VTi6AlC4 (P-6m2)

VTi6AlC4 was derived from ZrTi6AlC4 (P-6m2; itself made from Ti3AlC2 by substitution) by replacing Zr by V.

How was it computed?
The geometry is from PBE (420 eV cutoff) under symmetry constraints. Values from the machine-learned potential PET-OMat-S follow a separate relaxation.

Computing times, on virtual CPUs of a shared Intel Xeon (Granite Rapids) server
Method | k-points | Work | Runs | Total CPU time
PBE | 12×12×2 | 5 cells of 12 atoms, relaxed | 27 | 35 min
PET-OMat-S | n/a | 5 cells of 12 atoms, relaxed, some with phonons and elastic constants | 155 | 1.1 min
This crystal was computed as one of a series. A total includes any relaxation, mostly from another method's geometry, and further runs for band edges, spin states, other properties or references, whose cells and meshes can differ.

The formation energy's elemental references include diamond-cubic C. The density of states is a broadened average over interpolated bands, and can be 20% or more from the value at the Fermi level itself. Bulk VTi6AlC4 was computed with parallel spins. At its relaxed geometry under PBE, the lower of two antiparallel starts ends within 15 meV per magnetic atom, so the true order is left open.

Where are the atoms?
The crystal is hexagonal (P-6m2). Its primitive cell in POSCAR format:
VTi6AlC4
1.0
1.523 -2.638 0
1.523 2.638 0
0 0 18.8084
C Al Ti V
4 1 6 1
Direct
0.3333 0.6667 0.1801
0.6667 0.3333 0.6821
0.3333 0.6667 0.8199
0.6667 0.3333 0.3179
0 0 0
0.6667 0.3333 0.1224
0.3333 0.6667 0.6218
0.3333 0.6667 0.3782
0.6667 0.3333 0.8776
0 0 0.2498
0 0 0.7502
0 0 0.5

What does the calculation predict?
Property | Method and value
Formation energy (eV/atom) | PBE gives −0.681, PET-OMat-S gives −0.671
Spin moment per atom (μB) | PBE gives 0.05
Volume per atom (Å³) | PBE gives 12.59, PET-OMat-S gives 12.56
Bulk modulus (GPa) | PET-OMat-S gives 156
Density of states within 0.4 eV of E_F (states/eV per atom) | PBE gives 0.54

It has no band gap in PBE, and the states at the Fermi level are mainly Ti d and V d.

What is known of its stability?
At 0 K, PET-OMat-S finds no imaginary vibration in a supercell of 48 atoms.